Relaxed structures: InSe

Biaxial strain was applied to InSe in the (0001) plane. Positive strain is tensile. The atoms and the rest of the lattice relaxed, so that the only stress is the imposed one.

InSe (R3m), relaxed in BEEF-vdW (VASP):
{"group": "R3m", "cell": {"a": 4.128, "c": 26.91}, "sites": [["In", "3a", 0, 0, 0.8927], ["In", "3a", 0, 0, 0.9989], ["Se", "3a", 0, 0, 0.5119], ["Se", "3a", 0, 0, 0.7129]]}

InSe (R3m), relaxed in HSE06+D3(BJ) (VASP):
{"group": "R3m", "cell": {"a": 3.98, "c": 24.577}, "sites": [["In", "3a", 0, 0, 0.1104], ["In", "3a", 0, 0, 0.998], ["Se", "3a", 0, 0, 0.28], ["Se", "3a", 0, 0, 0.4951]]}

InSe (R3m), -1% biaxial strain in the (0001) plane, relaxed in r2SCAN+D3(BJ) (VASP):
{"group": "R3m", "cell": {"a": 3.983, "c": 25.497}, "sites": [["In", "3a", 0, 0, 0.1088], ["In", "3a", 0, 0, 0.9996], ["Se", "3a", 0, 0, 0.2825], ["Se", "3a", 0, 0, 0.4927]]}

InSe (R3m), -1% biaxial strain in the (0001) plane, relaxed in rev-vdW-DF2 (VASP):
{"group": "R3m", "cell": {"a": 4.018, "c": 25.322}, "sites": [["In", "3a", 0, 0, 0.0011], ["In", "3a", 0, 0, 0.8904], ["Se", "3a", 0, 0, 0.5053], ["Se", "3a", 0, 0, 0.7195]]}

InSe (R3m), -1% biaxial strain in the (0001) plane, relaxed in BEEF-vdW (VASP):
{"group": "R3m", "cell": {"a": 4.086, "c": 27.085}, "sites": [["In", "3a", 0, 0, 0.0015], ["In", "3a", 0, 0, 0.1069], ["Se", "3a", 0, 0, 0.287], ["Se", "3a", 0, 0, 0.4882]]}

InSe (R3m), -1% biaxial strain in the (0001) plane, relaxed in r2SCAN+D4 (VASP):
{"group": "R3m", "cell": {"a": 3.988, "c": 25.658}, "sites": [["In", "3a", 0, 0, 0.1085], ["In", "3a", 0, 0, 0.9999], ["Se", "3a", 0, 0, 0.2831], ["Se", "3a", 0, 0, 0.492]]}

InSe (R3m), -1% biaxial strain in the (0001) plane, relaxed in HSE06+D3(BJ) (VASP):
{"group": "R3m", "cell": {"a": 3.941, "c": 24.692}, "sites": [["In", "3a", 0, 0, 0.1101], ["In", "3a", 0, 0, 0.9983], ["Se", "3a", 0, 0, 0.2797], ["Se", "3a", 0, 0, 0.4955]]}

InSe (R3m), -2% biaxial strain in the (0001) plane, relaxed in r2SCAN+D3(BJ) (VASP):
{"group": "R3m", "cell": {"a": 3.943, "c": 25.678}, "sites": [["In", "3a", 0, 0, 0.0001], ["In", "3a", 0, 0, 0.1084], ["Se", "3a", 0, 0, 0.2824], ["Se", "3a", 0, 0, 0.4927]]}

InSe (R3m), -2% biaxial strain in the (0001) plane, relaxed in rev-vdW-DF2 (VASP):
{"group": "R3m", "cell": {"a": 3.977, "c": 25.515}, "sites": [["In", "3a", 0, 0, 0.0007], ["In", "3a", 0, 0, 0.8909], ["Se", "3a", 0, 0, 0.5053], ["Se", "3a", 0, 0, 0.7195]]}

InSe (R3m), -2% biaxial strain in the (0001) plane, relaxed in BEEF-vdW (VASP):
{"group": "R3m", "cell": {"a": 4.045, "c": 27.276}, "sites": [["In", "3a", 0, 0, 0.8935], ["In", "3a", 0, 0, 0.9981], ["Se", "3a", 0, 0, 0.5118], ["Se", "3a", 0, 0, 0.7131]]}

InSe (R3m), -2% biaxial strain in the (0001) plane, relaxed in r2SCAN+D4 (VASP):
{"group": "R3m", "cell": {"a": 3.948, "c": 25.845}, "sites": [["In", "3a", 0, 0, 0.0003], ["In", "3a", 0, 0, 0.1081], ["Se", "3a", 0, 0, 0.2831], ["Se", "3a", 0, 0, 0.4921]]}

InSe (R3m), -2% biaxial strain in the (0001) plane, relaxed in HSE06+D3(BJ) (VASP):
{"group": "R3m", "cell": {"a": 3.901, "c": 24.933}, "sites": [["In", "3a", 0, 0, 0.1095], ["In", "3a", 0, 0, 0.9989], ["Se", "3a", 0, 0, 0.2798], ["Se", "3a", 0, 0, 0.4954]]}

InSe (R3m), -3% biaxial strain in the (0001) plane, relaxed in r2SCAN+D3(BJ) (VASP):
{"group": "R3m", "cell": {"a": 3.902, "c": 25.85}, "sites": [["In", "3a", 0, 0, 0.892], ["In", "3a", 0, 0, 0.9995], ["Se", "3a", 0, 0, 0.5071], ["Se", "3a", 0, 0, 0.7177]]}

InSe (R3m), -3% biaxial strain in the (0001) plane, relaxed in rev-vdW-DF2 (VASP):
{"group": "R3m", "cell": {"a": 3.937, "c": 25.697}, "sites": [["In", "3a", 0, 0, 0.0002], ["In", "3a", 0, 0, 0.8913], ["Se", "3a", 0, 0, 0.5052], ["Se", "3a", 0, 0, 0.7196]]}

InSe (R3m), -3% biaxial strain in the (0001) plane, relaxed in BEEF-vdW (VASP):
{"group": "R3m", "cell": {"a": 4.004, "c": 27.444}, "sites": [["In", "3a", 0, 0, 0.8939], ["In", "3a", 0, 0, 0.9977], ["Se", "3a", 0, 0, 0.5116], ["Se", "3a", 0, 0, 0.7132]]}

InSe (R3m), -3% biaxial strain in the (0001) plane, relaxed in r2SCAN+D4 (VASP):
{"group": "R3m", "cell": {"a": 3.908, "c": 26.01}, "sites": [["In", "3a", 0, 0, 0.0007], ["In", "3a", 0, 0, 0.1077], ["Se", "3a", 0, 0, 0.2829], ["Se", "3a", 0, 0, 0.4922]]}

InSe (R3m), -3% biaxial strain in the (0001) plane, relaxed in HSE06+D3(BJ) (VASP):
{"group": "R3m", "cell": {"a": 3.861, "c": 25.088}, "sites": [["In", "3a", 0, 0, 0.0007], ["In", "3a", 0, 0, 0.8909], ["Se", "3a", 0, 0, 0.5044], ["Se", "3a", 0, 0, 0.7204]]}

InSe (R3m), -3% biaxial strain in the (0001) plane, other dimensions held, relaxed in r2SCAN+D3(BJ) (VASP):
{"group": "R3m", "cell": {"a": 3.902, "c": 25.318}, "sites": [["In", "3a", 0, 0, 0.0005], ["In", "3a", 0, 0, 0.8911], ["Se", "3a", 0, 0, 0.5054], ["Se", "3a", 0, 0, 0.7194]]}

InSe (R3m), -3% biaxial strain in the (0001) plane, other dimensions held, relaxed in rev-vdW-DF2 (VASP):
{"group": "R3m", "cell": {"a": 3.937, "c": 25.12}, "sites": [["In", "3a", 0, 0, 0.0012], ["In", "3a", 0, 0, 0.8904], ["Se", "3a", 0, 0, 0.5034], ["Se", "3a", 0, 0, 0.7214]]}

InSe (R3m), -3% biaxial strain in the (0001) plane, other dimensions held, relaxed in BEEF-vdW (VASP):
{"group": "R3m", "cell": {"a": 4.004, "c": 26.91}, "sites": [["In", "3a", 0, 0, 0.8929], ["In", "3a", 0, 0, 0.9986], ["Se", "3a", 0, 0, 0.5099], ["Se", "3a", 0, 0, 0.7149]]}

InSe (R3m), -3% biaxial strain in the (0001) plane, other dimensions held, relaxed in r2SCAN+D4 (VASP):
{"group": "R3m", "cell": {"a": 3.908, "c": 25.453}, "sites": [["In", "3a", 0, 0, 0.1087], ["In", "3a", 0, 0, 0.9998], ["Se", "3a", 0, 0, 0.2811], ["Se", "3a", 0, 0, 0.4941]]}

InSe (R3m), -3% biaxial strain in the (0001) plane, other dimensions held, relaxed in HSE06+D3(BJ) (VASP):
{"group": "R3m", "cell": {"a": 3.861, "c": 24.584}, "sites": [["In", "3a", 0, 0, 0.0015], ["In", "3a", 0, 0, 0.89], ["Se", "3a", 0, 0, 0.5029], ["Se", "3a", 0, 0, 0.7219]]}
